Relaxed structures: Ga2Al2P3As

In Ga2Al2P3As, every Ga atom was replaced by B, In or Sb. Each began in the structure of Ga2Al2P3As, and the atoms and the lattice relaxed within its symmetry.

Sb2Al2P3As (Amm2), held on the lattice of Ga2Al2P3As, relaxed in PBE:
{"group": "Amm2", "cell": {"a": 3.936, "b": 7.872, "c": 11.117}, "sites": [["Al", "2b", 0.5, 0, 0.5423], ["Al", "2b", 0.5, 0, 0.9426], ["As", "2a", 0, 0, 0.6759], ["P", "2a", 0, 0, 0.0455], ["P", "4e", 0.5, 0.2178, 0.3964], ["Sb", "4d", 0, 0.1779, 0.2504]]}
